Relaxed structures: Ba2SrTi3O9

In Ba2SrTi3O9, every Ti atom was replaced by Zr or Hf. Each began in the structure of Ba2SrTi3O9, and the atoms and the lattice relaxed within its symmetry.

Ba2SrTi3O9 (P3m1), relaxed in PBEsol (our DFT code):
{"group": "P3m1", "cell": {"a": 5.592, "c": 6.861}, "sites": [["Ba", "1a", 0, 0, 0.9987], ["Ba", "1c", "2/3", "1/3", 0.3326], ["O", "3d", 0.0006, 0.5003, 0.9837], ["O", "3d", 0.1688, 0.3377, 0.3236], ["O", "3d", 0.331, 0.1655, 0.6545], ["Sr", "1b", "1/3", "2/3", 0.672], ["Ti", "1a", 0, 0, 0.5092], ["Ti", "1b", "1/3", "2/3", 0.1763], ["Ti", "1c", "2/3", "1/3", 0.8392]]}

Ba2SrTi3O9 (P3m1), relaxed in OFR2 (VASP):
{"group": "P3m1", "cell": {"a": 5.6, "c": 6.871}, "sites": [["Ba", "1a", 0, 0, 0.9984], ["Ba", "1c", "2/3", "1/3", 0.3322], ["O", "3d", 0.0006, 0.5003, 0.9842], ["O", "3d", 0.1688, 0.3375, 0.3239], ["O", "3d", 0.3311, 0.1656, 0.6548], ["Sr", "1b", "1/3", "2/3", 0.6708], ["Ti", "1a", 0, 0, 0.5087], ["Ti", "1b", "1/3", "2/3", 0.1756], ["Ti", "1c", "2/3", "1/3", 0.8387]]}

Ba2SrHf3O9 (P-3m1), relaxed in PBEsol (our DFT code):
{"group": "P-3m1", "cell": {"a": 5.857, "c": 7.168}, "sites": [["Ba", "2d", "1/3", "2/3", 0.1687], ["Hf", "1a", 0, 0, 0], ["Hf", "2d", "1/3", "2/3", 0.6661], ["O", "3f", 0, 0.5, 0.5], ["O", "6i", 0.1655, 0.331, 0.8307], ["Sr", "1b", 0, 0, 0.5]]}

Ba2SrHf3O9 (P-3m1), relaxed in OFR2 (VASP):
{"group": "P-3m1", "cell": {"a": 5.842, "c": 7.151}, "sites": [["Ba", "2d", "1/3", "2/3", 0.1684], ["Hf", "1a", 0, 0, 0], ["Hf", "2d", "1/3", "2/3", 0.666], ["O", "3f", 0, 0.5, 0.5], ["O", "6i", 0.1655, 0.3311, 0.8307], ["Sr", "1b", 0, 0, 0.5]]}

Ba2SrZr3O9 (P3m1), held on the lattice of Ba2SrTi3O9, relaxed in PBEsol (our DFT code):
{"group": "P3m1", "cell": {"a": 5.592, "c": 6.861}, "sites": [["Ba", "1a", 0, 0, 0.992], ["Ba", "1c", "2/3", "1/3", 0.3286], ["O", "3d", 0.003, 0.5015, 0.9906], ["O", "3d", 0.1692, 0.3384, 0.3325], ["O", "3d", 0.3324, 0.1662, 0.6614], ["Sr", "1b", "1/3", "2/3", 0.6595], ["Zr", "1a", 0, 0, 0.4937], ["Zr", "1b", "1/3", "2/3", 0.1599], ["Zr", "1c", "2/3", "1/3", 0.8262]]}

Ba2SrZr3O9 (P3m1), held on the lattice of Ba2SrTi3O9, relaxed in OFR2 (VASP):
{"group": "P3m1", "cell": {"a": 5.601, "c": 6.872}, "sites": [["Ba", "1a", 0, 0, 0.9921], ["Ba", "1c", "2/3", "1/3", 0.3285], ["O", "3d", 0.0029, 0.5015, 0.9907], ["O", "3d", 0.1691, 0.3381, 0.3323], ["O", "3d", 0.3325, 0.1663, 0.6613], ["Sr", "1b", "1/3", "2/3", 0.6596], ["Zr", "1a", 0, 0, 0.4938], ["Zr", "1b", "1/3", "2/3", 0.16], ["Zr", "1c", "2/3", "1/3", 0.8262]]}
